BaGa2ZrO6 (R32)

BaGa2ZrO6 was built from SrAl2ZrO6 (R32; itself made from LaAlO3 by substitution) by replacing Al by Ga, then replacing Sr by Ba.

Structure relaxed by PBEsol in the program VASP. Also run on that structure: the hybrid PBE0@PBE (GPAW). Relaxed separately: the machine-learned potential MACE-MPA-0.

Computing times, on virtual CPUs of a shared server
Method | k-points | One run
PBEsol (VASP) | 6×6×6 | not given
PBE0@PBE (GPAW) | 3×3×3 | 1.7 min on 2 CPUs
MACE-MPA-0 | n/a | under 1 s on 1 CPU
One run is the wall time to compute the 10-atom cell from scratch, at fixed geometry with those k-points, plus any analysis of its bands, orbitals and charges, which differs between methods.

A machine-learned potential finds that this structure, once disturbed, distorts and gains at least 178 meV per atom. In PBEsol, the valence edge lies off the points of symmetry and was only roughly located, which at times puts the hole mass 10% or more off.

The crystal is trigonal (R32). Its primitive cell in extended XYZ format, in Å:
10
Lattice="2.7399 1.5819 4.4553 -2.7399 1.5819 4.4553 0 -3.1637 4.4553" pbc="T T T"
O 1.718 -0.188 4.455
O -1.022 -1.394 4.455
O -0.696 1.582 4.455
O 1.247 2.161 6.683
O -2.495 0 6.683
O 1.247 -2.161 6.683
Ga 0 0 10.067
Ga 0 0 3.298
Ba 0 0 6.683
Zr 0 0 0

Ba has 3 O at 2.49 Å; Zr has 3 O at 2.04 Å; Ga has 6 O at 1.93 to 2.08 Å.

At 0 K, MACE-MPA-0 finds it unstable, with imaginary vibration at the zone centre (down to 268i cm⁻¹).

Property | Method and value
Band gap (eV) | PBEsol gives 2.62, PBE0@PBE gives 5.15
Formation energy (eV/atom) | PBEsol gives −2.424, MACE-MPA-0 gives −2.398
Volume per atom (Å³) | PBEsol gives 11.59, MACE-MPA-0 gives 12.12
Harmonic-mean electron mass (m_e) | PBEsol gives 0.625
Harmonic-mean hole mass (m_e) | PBEsol gives 1.28

In PBEsol the gap is nearly direct; the valence edge is mainly O p; the conduction edge is mainly Ga s and Zr d.